Relaxed structures: Ir3Fe3Cu2

Biaxial strain was applied to Ir3Fe3Cu2 in the (001) plane. Positive strain is tensile. Indices refer to the conventional cell of the ordered crystal (Cmmm). The atoms and the rest of the lattice relaxed, so that the only stress is the imposed one.

Ir3Fe3Cu2 (Cmmm), spin-polarized, relaxed in PBEsol:
{"group": "Cmmm", "cell": {"a": 7.099, "b": 7.531, "c": 3.719}, "sites": [["Cu", "4e", 0.25, 0.25, 0], ["Fe", "2b", 0, 0.5, 0], ["Fe", "4h", 0.2484, 0.5, 0.5], ["Ir", "2a", 0, 0, 0], ["Ir", "4j", 0, 0.2603, 0.5]]}

Ir3Fe3Cu2 (Cmmm), -1.2% biaxial strain in the (001) plane, spin-polarized, relaxed in PBEsol:
{"group": "Cmmm", "cell": {"a": 7.014, "b": 7.441, "c": 3.77}, "sites": [["Cu", "4e", 0.25, 0.25, 0], ["Fe", "2b", 0, 0.5, 0], ["Fe", "4h", 0.2492, 0.5, 0.5], ["Ir", "2a", 0, 0, 0], ["Ir", "4j", 0, 0.2602, 0.5]]}

Ir3Fe3Cu2 (Cmmm), -1.2% biaxial strain in the (001) plane, spin-polarized, relaxed in HSE06 (doubtful):
{"group": "Cmmm", "cell": {"a": 6.867, "b": 7.66, "c": 3.968}, "sites": [["Cu", "4e", 0.25, 0.25, 0], ["Fe", "2b", 0, 0.5, 0], ["Fe", "4h", 0.2499, 0.5, 0.5], ["Ir", "2a", 0, 0, 0], ["Ir", "4j", 0, 0.2548, 0.5]]}

Ir3Fe3Cu2 (Cmmm), -2.4% biaxial strain in the (001) plane, spin-polarized, relaxed in PBEsol:
{"group": "Cmmm", "cell": {"a": 6.929, "b": 7.35, "c": 3.821}, "sites": [["Cu", "4e", 0.25, 0.25, 0], ["Fe", "2b", 0, 0.5, 0], ["Fe", "4h", 0.25, 0, 0.5], ["Ir", "2a", 0, 0, 0], ["Ir", "4j", 0, 0.2602, 0.5]]}

Ir3Fe3Cu2 (Cmmm), -2.4% biaxial strain in the (001) plane, spin-polarized, relaxed in HSE06 (doubtful):
{"group": "Cmmm", "cell": {"a": 6.784, "b": 7.567, "c": 4.017}, "sites": [["Cu", "4e", 0.25, 0.25, 0], ["Fe", "2b", 0, 0.5, 0], ["Fe", "4h", 0.2497, 0.5, 0.5], ["Ir", "2a", 0, 0, 0], ["Ir", "4j", 0, 0.2544, 0.5]]}

Ir3Fe3Cu2 (Cmmm), -3.6% biaxial strain in the (001) plane, spin-polarized, relaxed in PBEsol:
{"group": "Cmmm", "cell": {"a": 6.843, "b": 7.26, "c": 3.87}, "sites": [["Cu", "4e", 0.25, 0.25, 0], ["Fe", "2b", 0, 0.5, 0], ["Fe", "4h", 0.2488, 0, 0.5], ["Ir", "2a", 0, 0, 0], ["Ir", "4j", 0, 0.2606, 0.5]]}

Ir3Fe3Cu2 (Cmmm), -3.6% biaxial strain in the (001) plane, spin-polarized, relaxed in HSE06 (doubtful):
{"group": "Cmmm", "cell": {"a": 6.701, "b": 7.474, "c": 4.066}, "sites": [["Cu", "4e", 0.25, 0.25, 0], ["Fe", "2b", 0, 0.5, 0], ["Fe", "4h", 0.2496, 0.5, 0.5], ["Ir", "2a", 0, 0, 0], ["Ir", "4j", 0, 0.254, 0.5]]}

Ir3Fe3Cu2 (Cmmm), -3.6% biaxial strain in the (001) plane, other dimensions held, spin-polarized, relaxed in PBEsol:
{"group": "Cmmm", "cell": {"a": 6.843, "b": 7.26, "c": 3.719}, "sites": [["Cu", "4e", 0.25, 0.25, 0], ["Fe", "2b", 0, 0.5, 0], ["Fe", "4h", 0.2494, 0.5, 0.5], ["Ir", "2a", 0, 0, 0], ["Ir", "4j", 0, 0.2606, 0.5]]}

Ir3Fe3Cu2 (Cmmm), -3.6% biaxial strain in the (001) plane, other dimensions held, spin-polarized, relaxed in HSE06 (doubtful):
{"group": "Cmmm", "cell": {"a": 6.701, "b": 7.474, "c": 3.919}, "sites": [["Cu", "4e", 0.25, 0.25, 0], ["Fe", "2b", 0, 0.5, 0], ["Fe", "4h", 0.2495, 0.5, 0.5], ["Ir", "2a", 0, 0, 0], ["Ir", "4j", 0, 0.2552, 0.5]]}
